Relaxed structures: SrCaAg2P2

In SrCaAg2P2, every Ag atom was replaced by Li or Au. Each began in the structure of SrCaAg2P2, and the atoms and the lattice relaxed within its symmetry.

SrCaAg2P2 (P-3m1), relaxed in TM (VASP):
{"group": "P-3m1", "cell": {"a": 4.358, "c": 7.818}, "sites": [["Ag", "2d", "1/3", "2/3", 0.2694], ["Ca", "1b", 0, 0, 0.5], ["P", "2d", "1/3", "2/3", 0.7393], ["Sr", "1a", 0, 0, 0]]}

SrCaLi2P2 (P-3m1), relaxed in PBEsol (VASP):
{"group": "P-3m1", "cell": {"a": 4.298, "c": 7.512}, "sites": [["Ca", "1b", 0, 0, 0.5], ["Li", "2d", "1/3", "2/3", 0.2884], ["P", "2d", "1/3", "2/3", 0.7322], ["Sr", "1a", 0, 0, 0]]}

SrCaAu2P2 (P-3m1), relaxed in PBEsol (VASP):
{"group": "P-3m1", "cell": {"a": 4.269, "c": 8.112}, "sites": [["Au", "2d", "1/3", "2/3", 0.265], ["Ca", "1b", 0, 0, 0.5], ["P", "2d", "1/3", "2/3", 0.7411], ["Sr", "1a", 0, 0, 0]]}

SrCaAu2P2 (P-3m1), held on the lattice of SrCaAg2P2, relaxed in r2SCAN (VASP):
{"group": "P-3m1", "cell": {"a": 4.364, "c": 8.026}, "sites": [["Au", "2d", "1/3", "2/3", 0.2655], ["Ca", "1b", 0, 0, 0.5], ["P", "2d", "1/3", "2/3", 0.7411], ["Sr", "1a", 0, 0, 0]]}

SrCaAu2P2 (P-3m1), held on the lattice of SrCaAg2P2, relaxed in PBEsol (VASP):
{"group": "P-3m1", "cell": {"a": 4.318, "c": 7.924}, "sites": [["Au", "2d", "1/3", "2/3", 0.2658], ["Ca", "1b", 0, 0, 0.5], ["P", "2d", "1/3", "2/3", 0.7408], ["Sr", "1a", 0, 0, 0]]}

SrCaAu2P2 (P-3m1), held on the lattice of SrCaAg2P2, relaxed in TM (VASP):
{"group": "P-3m1", "cell": {"a": 4.358, "c": 7.819}, "sites": [["Au", "2d", "1/3", "2/3", 0.2667], ["Ca", "1b", 0, 0, 0.5], ["P", "2d", "1/3", "2/3", 0.7406], ["Sr", "1a", 0, 0, 0]]}
